Relaxed structures: Sc2Cu2Sn

Films of Sc2Cu2Sn with (100) faces were cut to different thicknesses. Each has the bulk's composition, and bare surfaces. Indices refer to the conventional cell of the ordered crystal (P4/mbm). The in-plane lattice was held at the bulk's, and all atoms relaxed.

Sc2Cu2Sn (P4/mbm), relaxed in PBEsol (our DFT code):
{"group": "P4/mbm", "cell": {"a": 7.089, "c": 3.46}, "sites": [["Cu", "4h", 0.1233, 0.3767, 0.5], ["Sc", "4g", 0.1675, 0.6675, 0], ["Sn", "2b", 0, 0, 0.5]]}

Sc2Cu2Sn (P4/mbm), relaxed in N12 (VASP):
{"group": "P4/mbm", "cell": {"a": 7.096, "c": 3.474}, "sites": [["Cu", "4h", 0.1236, 0.3764, 0.5], ["Sc", "4g", 0.1678, 0.6678, 0], ["Sn", "2b", 0, 0, 0.5]]}

Sc2Cu2Sn (P4/mbm), relaxed in r2SCAN+SOC (our DFT code):
{"group": "P4/mbm", "cell": {"a": 7.129, "c": 3.507}, "sites": [["Cu", "4h", 0.1232, 0.3768, 0.5], ["Sc", "4g", 0.1668, 0.6668, 0], ["Sn", "2b", 0, 0, 0.5]]}

The (100) surface of Sc2Cu2Sn (P4/mbm), 3.5 Å film, relaxed in r2SCAN (our DFT code):
5
Lattice="7.1308 0 0 0 3.5054 0 0 0 15.3742" pbc="T T F"
Cu 2.7 1.753 6.664
Sc 4.906 0 6.809
Sn 0 1.753 7.687
Sc 2.225 0 8.565
Cu 4.431 1.753 8.711

The (100) surface of Sc2Cu2Sn (P4/mbm), 3.5 Å film, relaxed in PBEsol (our DFT code):
5
Lattice="7.0891 0 0 0 3.4602 0 0 0 15.3742" pbc="T T F"
Cu 2.667 1.73 6.689
Sc 4.86 0 6.786
Sn 0 1.73 7.687
Sc 2.229 0 8.588
Cu 4.422 1.73 8.685

The (100) surface of Sc2Cu2Sn (P4/mbm), 3.5 Å film, relaxed in N12 (VASP):
5
Lattice="7.0958 0 0 0 3.4744 0 0 0 15.3742" pbc="T T F"
Cu 2.659 1.737 6.623
Sc 4.89 0 6.812
Sn 0 1.737 7.687
Sc 2.206 0 8.563
Cu 4.437 1.737 8.751

The (100) surface of Sc2Cu2Sn (P4/mbm), 3.5 Å film, relaxed in r2SCAN+SOC (our DFT code):
5
Lattice="7.1288 0 0 0 3.5065 0 0 0 15.3742" pbc="T T F"
Cu 2.7 1.753 6.665
Sc 4.905 0 6.809
Sn 0 1.753 7.687
Sc 2.224 0 8.565
Cu 4.429 1.753 8.709

The (100) surface of Sc2Cu2Sn (P4/mbm), 7.1 Å film, relaxed in r2SCAN (our DFT code):
10
Lattice="7.1308 0 0 0 3.5054 0 0 0 18.9187" pbc="T T F"
Sc 4.88 0 6.667
Cu 2.664 1.753 6.793
Sn 0.03 1.753 7.59
Cu 4.387 1.753 8.587
Sc 2.301 0 8.862
Sc 5.866 0 10.057
Cu 0.822 1.753 10.331
Sn 3.595 1.753 11.328
Cu 6.23 1.753 12.126
Sc 1.314 0 12.252

The (100) surface of Sc2Cu2Sn (P4/mbm), 7.1 Å film, relaxed in PBEsol (our DFT code):
10
Lattice="7.0891 0 0 0 3.4602 0 0 0 18.9187" pbc="T T F"
Sc 4.846 0 6.675
Cu 2.644 1.73 6.811
Sn 0.029 1.73 7.604
Cu 4.369 1.73 8.592
Sc 2.291 0 8.866
Sc 5.835 0 10.053
Cu 0.824 1.73 10.327
Sn 3.573 1.73 11.315
Cu 6.189 1.73 12.108
Sc 1.301 0 12.244

The (100) surface of Sc2Cu2Sn (P4/mbm), 7.1 Å film, relaxed in N12 (VASP):
10
Lattice="7.0958 0 0 0 3.4744 0 0 0 18.9187" pbc="T T F"
Sc 4.889 0 6.665
Cu 2.635 1.737 6.765
Sn 0.023 1.737 7.628
Cu 4.365 1.737 8.578
Sc 2.279 0 8.854
Sc 5.827 0 10.065
Cu 0.817 1.737 10.341
Sn 3.571 1.737 11.29
Cu 6.183 1.737 12.154
Sc 1.341 0 12.254

The (100) surface of Sc2Cu2Sn (P4/mbm), 7.1 Å film, relaxed in r2SCAN+SOC (our DFT code):
10
Lattice="7.1288 0 0 0 3.5065 0 0 0 18.9187" pbc="T T F"
Sc 4.879 0 6.668
Cu 2.664 1.753 6.793
Sn 0.03 1.753 7.593
Cu 4.385 1.753 8.587
Sc 2.299 0 8.861
Sc 5.864 0 10.057
Cu 0.821 1.753 10.332
Sn 3.594 1.753 11.326
Cu 6.228 1.753 12.125
Sc 1.315 0 12.251

The (100) surface of Sc2Cu2Sn (P4/mbm), 10.6 Å film, relaxed in r2SCAN (our DFT code):
15
Lattice="7.1308 0 0 0 3.5054 0 0 0 22.4632" pbc="T T F"
Sc 4.966 0 6.639
Cu 2.752 1.753 6.778
Sn 0.119 1.753 7.596
Cu 4.473 1.753 8.552
Sc 2.381 0 8.847
Sc 5.939 0 10.044
Cu 0.883 1.753 10.345
Sn 3.565 1.753 11.232
Cu 6.248 1.753 12.119
Sc 1.191 0 12.419
Sc 4.75 0 13.617
Cu 2.658 1.753 13.911
Sn 7.012 1.753 14.867
Cu 4.378 1.753 15.685
Sc 2.165 0 15.824

The (100) surface of Sc2Cu2Sn (P4/mbm), 10.6 Å film, relaxed in PBEsol (our DFT code):
15
Lattice="7.0891 0 0 0 3.4602 0 0 0 22.4632" pbc="T T F"
Sc 4.924 0 6.655
Cu 2.722 1.73 6.808
Sn 0.109 1.73 7.62
Cu 4.448 1.73 8.564
Sc 2.367 0 8.864
Sc 5.901 0 10.047
Cu 0.878 1.73 10.348
Sn 3.545 1.73 11.232
Cu 6.211 1.73 12.115
Sc 1.188 0 12.416
Sc 4.722 0 13.599
Cu 2.642 1.73 13.899
Sn 6.98 1.73 14.843
Cu 4.367 1.73 15.655
Sc 2.165 0 15.808

The (100) surface of Sc2Cu2Sn (P4/mbm), 10.6 Å film, relaxed in N12 (VASP):
15
Lattice="7.0958 0 0 0 3.4744 0 0 0 22.4632" pbc="T T F"
Sc 4.986 0 6.643
Cu 2.727 1.737 6.759
Sn 0.12 1.737 7.637
Cu 4.454 1.737 8.55
Sc 2.376 0 8.856
Sc 5.898 0 10.047
Cu 0.885 1.737 10.346
Sn 3.548 1.737 11.232
Cu 6.211 1.737 12.118
Sc 1.198 0 12.416
Sc 4.72 0 13.608
Cu 2.642 1.737 13.914
Sn 6.976 1.737 14.826
Cu 4.369 1.737 15.704
Sc 2.109 0 15.82

The (100) surface of Sc2Cu2Sn (P4/mbm), 10.6 Å film, relaxed in r2SCAN+SOC (our DFT code):
15
Lattice="7.1288 0 0 0 3.5065 0 0 0 22.4632" pbc="T T F"
Sc 4.967 0 6.64
Cu 2.753 1.753 6.778
Sn 0.12 1.753 7.599
Cu 4.473 1.753 8.552
Sc 2.382 0 8.847
Sc 5.939 0 10.044
Cu 0.883 1.753 10.345
Sn 3.564 1.753 11.232
Cu 6.246 1.753 12.118
Sc 1.19 0 12.419
Sc 4.747 0 13.616
Cu 2.656 1.753 13.911
Sn 7.009 1.753 14.864
Cu 4.376 1.753 15.685
Sc 2.162 0 15.823
